GaAl2B2As5 (R3m)

GaAl2B2As5 was built from InAl2B2As5 (R3m; itself made from AlAs by substitution) by replacing In by Ga.

Method
We optimised the atoms and lattice with plane-wave r2SCAN in VASP, keeping the symmetry. We then ran the hybrid HSE06 (VASP) on the result. For comparison we relaxed it with PBEsol (VASP).

Computing times, on virtual CPUs of a shared Intel Xeon server
Method | k-points | One run
r2SCAN (VASP) | 9×9×9 | 5.2 min on 4 CPUs
PBEsol (VASP) | 9×9×9 | 2.5 min on 2 CPUs
SCAN (VASP) | 9×9×9 | 15 min on 2 CPUs
CAM-B3LYP (VASP) | 5×5×5 | 13 min on 16 CPUs
HSE06 (VASP) | 5×5×5 | 24 min on 16 CPUs
One run is the wall time to compute the 10-atom cell from scratch, at fixed geometry with those k-points, plus any analysis of its bands, orbitals and charges, which differs between methods.

Structure
{"space_group": "R3m (No. 160, hexagonal axes)", "abc_angstrom": [3.764, 3.764, 46.978], "angles": [90, 90, 120], "sites": [["B", "3a", 0, 0, 0.5998], ["B", "3a", 0, 0, 0.8021], ["Al", "3a", 0, 0, 0.9976], ["Al", "3a", 0, 0, 0.2001], ["As", "3a", 0, 0, 0.644], ["As", "3a", 0, 0, 0.2525], ["As", "3a", 0, 0, 0.8464], ["As", "3a", 0, 0, 0.455], ["As", "3a", 0, 0, 0.0494], ["Ga", "3a", 0, 0, 0.403]]}

Properties
Property | r2SCAN | HSE06 | PBEsol
Band gap (eV) | 0.62 | 1.11 | 0.32
Formation energy (eV/atom) | −0.159 | n/a | −0.027
Volume per atom (Å³) | 19.21 | n/a | 19.09
Harmonic-mean electron mass (m_e) | 0.125 | n/a | 0.109
Harmonic-mean hole mass (m_e) | 0.20 | n/a | 0.17

In r2SCAN the gap is direct; the valence edge is mainly As p; the conduction edge is mainly B s and As s. CAM-B3LYP typically makes a semiconductor's gap 2.5 eV too wide. The hybrid CAM-B3LYP in the program VASP disagrees on the band gap, giving 4.71 eV.

Stability
At 0 K, the machine-learned potential PET-OMat-S finds no imaginary vibration in a supercell of 40 atoms.